Relaxed structures: Ge3Si

In Ge3Si, one Si atom in 8 (site 2 of 2) was replaced by P or As. All runs used one cell of 32 atoms, in which the atoms and the lattice relaxed.

P substituting for Si (site 2 of 2) in Ge3Si (P3m1), 1 in 8, relaxed in PBEsol (GPAW):
{"group": "P3m1", "cell": {"a": 7.941, "c": 12.986}, "sites": [["Ge", "1a", 0, 0, 0.0326], ["Ge", "1a", 0, 0, 0.5307], ["Ge", "1a", 0, 0, 0.7207], ["Ge", "1c", "2/3", "1/3", 0.278], ["Ge", "1c", "2/3", "1/3", 0.4681], ["Ge", "1c", "2/3", "1/3", 0.7841], ["Ge", "3d", 0.0007, 0.5004, 0.5309], ["Ge", "3d", 0.001, 0.5005, 0.7213], ["Ge", "3d", 0.1661, 0.3322, 0.7866], ["Ge", "3d", 0.1665, 0.3329, 0.4661], ["Ge", "3d", 0.1689, 0.3377, 0.2759], ["Ge", "3d", 0.5006, 0.0013, 0.0304], ["P", "1a", 0, 0, 0.2177], ["Si", "1c", "2/3", "1/3", 0.9695], ["Si", "3d", 0.1669, 0.3337, 0.973], ["Si", "3d", 0.5014, 0.0029, 0.2153]]}
